Relaxed structures: InAlAsSb

Films of InAlAsSb with (110) faces were cut to different thicknesses. Each has the bulk's composition, and bare surfaces. Indices refer to the conventional cell of the ordered crystal (Pmn21). The in-plane lattice was held at the bulk's, and all atoms relaxed.

InAlAsSb (Pmn21), relaxed in HSE06:
{"group": "Pmn2_1", "cell": {"a": 4.338, "b": 7.45, "c": 7.118}, "sites": [["Al", "2a", 0, 0.4042, 0.5125], ["As", "2a", 0, 0.089, 0.6123], ["In", "2a", 0, 0.0773, 0.9859], ["Sb", "2a", 0, 0.4275, 0.1383]]}

InAlAsSb (Pmn21), relaxed in PBEsol:
{"group": "Pmn2_1", "cell": {"a": 4.327, "b": 7.421, "c": 7.099}, "sites": [["Al", "2a", 0, 0.4037, 0.5127], ["As", "2a", 0, 0.0879, 0.6124], ["In", "2a", 0, 0.0776, 0.9855], ["Sb", "2a", 0, 0.4277, 0.1384]]}

The (110) surface of InAlAsSb (Pmn21), 3.7 Å film, relaxed in HSE06:
8
Lattice="7.1184 0 0 0 8.6211 0 0 0 14.3289" pbc="T T F"
Sb 4.704 6.037 6.123
As 4.502 1.611 6.236
In 3.316 3.792 7.04
Al 3.487 8.193 7.027
In 6.875 1.677 7.288
Al 7.046 5.897 7.302
As 0.943 3.858 8.093
Sb 1.145 8.053 8.206

The (110) surface of InAlAsSb (Pmn21), 3.7 Å film, relaxed in PBEsol:
8
Lattice="7.0992 0 0 0 8.5905 0 0 0 14.3289" pbc="T T F"
Sb 4.689 6.014 6.108
As 4.492 1.61 6.208
In 3.305 3.777 7.042
Al 3.48 8.167 7.032
In 6.855 1.673 7.286
Al 7.03 5.873 7.297
As 0.943 3.84 8.121
Sb 1.139 8.026 8.221

The (110) surface of InAlAsSb (Pmn21), 3.7 Å film, relaxed in r2SCAN:
8
Lattice="7.1302 0 0 0 8.6222 0 0 0 14.3289" pbc="T T F"
Sb 4.712 6.038 6.134
As 4.505 1.612 6.25
Al 3.496 8.196 7.032
In 3.323 3.793 7.052
In 6.888 1.677 7.277
Al 7.061 5.896 7.297
As 0.94 3.858 8.079
Sb 1.147 8.054 8.195

The (110) surface of InAlAsSb (Pmn21), 7.5 Å film, relaxed in HSE06:
16
Lattice="7.1184 0 0 0 8.6211 0 0 0 18.0672" pbc="T T F"
Sb 4.5 6.043 6.165
As 4.327 1.608 6.291
In 6.742 1.7 7.132
Al 6.879 5.901 7.168
Al 3.851 8.206 7.617
In 3.669 3.782 7.661
As 0.928 3.874 7.802
Sb 1.124 8.062 7.856
Sb 4.683 8.216 10.211
As 4.487 3.783 10.265
In 0.11 3.875 10.406
Al 0.291 8.071 10.45
Al 3.319 1.756 10.899
In 3.183 5.956 10.935
As 0.768 6.049 11.776
Sb 0.941 1.613 11.902

The (110) surface of InAlAsSb (Pmn21), 7.5 Å film, relaxed in PBEsol:
16
Lattice="7.0992 0 0 0 8.5905 0 0 0 18.0672" pbc="T T F"
Sb 4.465 6.016 6.171
As 4.305 1.608 6.299
In 6.71 1.689 7.169
Al 6.837 5.88 7.199
Al 3.863 8.179 7.64
In 3.674 3.767 7.699
As 0.94 3.858 7.787
Sb 1.137 8.03 7.843
Sb 4.687 8.19 10.225
As 4.49 3.772 10.28
In 0.125 3.863 10.368
Al 0.314 8.041 10.427
Al 3.287 1.749 10.868
In 3.16 5.94 10.899
As 0.755 6.021 11.769
Sb 0.916 1.613 11.897

The (110) surface of InAlAsSb (Pmn21), 7.5 Å film, relaxed in r2SCAN:
16
Lattice="7.1302 0 0 0 8.6222 0 0 0 18.0672" pbc="T T F"
Sb 4.509 6.045 6.171
As 4.332 1.607 6.304
In 6.754 1.704 7.128
Al 6.895 5.898 7.158
Al 3.853 8.208 7.626
In 3.673 3.784 7.668
As 0.931 3.878 7.792
Sb 1.126 8.061 7.842
Sb 4.691 8.218 10.225
As 4.496 3.78 10.275
In 0.108 3.874 10.399
Al 0.288 8.071 10.442
Al 3.33 1.759 10.909
In 3.188 5.954 10.939
As 0.767 6.051 11.763
Sb 0.944 1.612 11.896

The (110) surface of InAlAsSb (Pmn21), 11.2 Å film, relaxed in HSE06:
24
Lattice="7.1184 0 0 0 8.6211 0 0 0 21.8056" pbc="T T F"
Sb 4.455 6.045 6.163
As 4.281 1.622 6.3
In 6.698 1.702 7.117
Al 6.834 5.905 7.146
Al 3.818 8.21 7.617
In 3.639 3.795 7.689
As 0.897 3.881 7.778
Sb 1.097 8.061 7.826
Sb 4.611 8.216 10.188
As 4.432 3.795 10.254
In 7.098 3.892 10.32
Al 0.166 8.071 10.36
Al 3.726 1.773 11.445
In 3.539 5.952 11.486
Sb 1.052 1.628 11.618
As 0.873 6.049 11.551
Sb 4.656 1.783 13.979
As 4.456 5.963 14.028
In 0.08 6.05 14.116
Al 0.259 1.634 14.188
Al 3.274 3.939 14.66
In 3.139 8.143 14.689
As 0.722 8.223 15.505
Sb 0.896 3.8 15.642

The (110) surface of InAlAsSb (Pmn21), 11.2 Å film, relaxed in PBEsol:
24
Lattice="7.0992 0 0 0 8.5905 0 0 0 21.8056" pbc="T T F"
Sb 4.422 6.017 6.165
As 4.261 1.622 6.308
In 6.664 1.691 7.165
Al 6.79 5.883 7.186
Al 3.823 8.18 7.631
In 3.634 3.782 7.715
As 0.903 3.864 7.781
Sb 1.106 8.029 7.827
Sb 4.606 8.186 10.194
As 4.428 3.787 10.26
In 7.086 3.877 10.309
Al 0.175 8.04 10.353
Al 3.725 1.769 11.452
In 3.537 5.933 11.497
As 0.879 6.022 11.546
Sb 1.056 1.623 11.612
Sb 4.656 1.781 13.978
As 4.453 5.945 14.024
In 0.084 6.028 14.09
Al 0.274 1.629 14.174
Al 3.24 3.926 14.62
In 3.114 8.119 14.641
As 0.711 8.188 15.498
Sb 0.872 3.793 15.64

The (110) surface of InAlAsSb (Pmn21), 11.2 Å film, relaxed in r2SCAN:
24
Lattice="7.1302 0 0 0 8.6222 0 0 0 21.8056" pbc="T T F"
Sb 4.463 6.045 6.167
As 4.287 1.622 6.31
In 6.708 1.706 7.116
Al 6.849 5.903 7.137
Al 3.821 8.212 7.62
In 3.642 3.797 7.696
As 0.9 3.885 7.772
Sb 1.099 8.061 7.813
Sb 4.621 8.22 10.192
As 4.441 3.793 10.262
In 7.11 3.892 10.316
Al 0.167 8.07 10.354
Al 3.732 1.775 11.452
In 3.545 5.954 11.489
As 0.875 6.052 11.544
Sb 1.056 1.626 11.614
Sb 4.664 1.784 13.992
As 4.465 5.961 14.034
In 0.077 6.049 14.109
Al 0.256 1.633 14.186
Al 3.284 3.943 14.669
In 3.143 8.139 14.69
As 0.722 8.223 15.495
Sb 0.898 3.801 15.639

The (110) surface of InAlAsSb (Pmn21), 15.0 Å film, relaxed in HSE06:
32
Lattice="7.1184 0 0 0 8.6211 0 0 0 25.5439" pbc="T T F"
Sb 4.432 6.048 6.162
As 4.26 1.629 6.304
In 6.678 1.707 7.11
Al 6.813 5.908 7.136
Al 3.804 8.214 7.619
In 3.624 3.802 7.699
As 0.879 3.886 7.773
Sb 1.08 8.065 7.808
Sb 4.586 8.218 10.19
As 4.406 3.808 10.266
In 7.066 3.894 10.307
Al 0.137 8.076 10.336
Al 3.714 1.776 11.448
In 3.528 5.965 11.52
As 0.865 6.057 11.523
Sb 1.046 1.627 11.583
Sb 4.605 1.784 13.961
As 4.424 5.975 14.021
In 7.087 6.067 14.024
Al 0.155 1.635 14.096
Al 3.696 3.956 15.208
In 3.507 8.137 15.237
As 0.847 8.224 15.278
Sb 1.027 3.814 15.354
Sb 4.639 3.967 17.736
As 4.438 8.146 17.771
In 0.065 8.23 17.845
Al 0.245 3.818 17.925
In 3.119 1.704 18.434
Al 3.254 6.124 18.407
As 0.7 1.782 19.24
Sb 0.873 5.984 19.382

The (110) surface of InAlAsSb (Pmn21), 15.0 Å film, relaxed in PBEsol:
32
Lattice="7.0992 0 0 0 8.5905 0 0 0 25.5439" pbc="T T F"
Sb 4.399 6.017 6.169
As 4.239 1.628 6.316
In 6.644 1.694 7.165
Al 6.768 5.883 7.182
Al 3.808 8.182 7.636
In 3.618 3.786 7.731
As 0.885 3.867 7.785
Sb 1.088 8.029 7.814
Sb 4.58 8.185 10.2
As 4.4 3.8 10.278
In 7.053 3.878 10.305
Al 0.145 8.042 10.334
Al 3.708 1.77 11.453
In 3.518 5.946 11.528
As 0.866 6.029 11.527
Sb 1.047 1.619 11.584
Sb 4.597 1.779 13.96
As 4.415 5.96 14.017
In 7.067 6.043 14.016
Al 0.158 1.629 14.09
Al 3.694 3.947 15.21
In 3.503 8.112 15.239
Sb 1.031 3.804 15.344
As 0.851 8.189 15.266
Sb 4.637 3.961 17.73
As 4.434 8.123 17.759
In 0.069 8.203 17.813
Al 0.259 3.807 17.907
In 3.094 1.705 18.379
Al 3.219 6.106 18.362
As 0.689 1.771 19.228
Sb 0.849 5.973 19.375

The (110) surface of InAlAsSb (Pmn21), 15.0 Å film, relaxed in r2SCAN:
32
Lattice="7.1302 0 0 0 8.6222 0 0 0 25.5439" pbc="T T F"
Sb 4.441 6.047 6.162
As 4.266 1.629 6.312
In 6.688 1.711 7.11
Al 6.828 5.904 7.127
Al 3.806 8.215 7.619
In 3.627 3.803 7.704
As 0.881 3.889 7.768
Sb 1.081 8.063 7.796
Sb 4.597 8.22 10.192
As 4.413 3.808 10.271
In 7.076 3.894 10.305
Al 0.138 8.074 10.33
Al 3.72 1.778 11.45
In 3.533 5.966 11.523
As 0.867 6.06 11.518
Sb 1.051 1.624 11.579
Sb 4.616 1.787 13.965
As 4.432 5.974 14.026
In 7.098 6.067 14.021
Al 0.155 1.633 14.094
Al 3.703 3.959 15.214
In 3.511 8.139 15.239
As 0.848 8.226 15.273
Sb 1.032 3.814 15.352
Sb 4.647 3.97 17.748
As 4.446 8.144 17.776
In 0.062 8.23 17.84
Al 0.241 3.819 17.925
In 3.123 1.701 18.434
Al 3.263 6.129 18.417
As 0.701 1.783 19.231
Sb 0.876 5.986 19.382
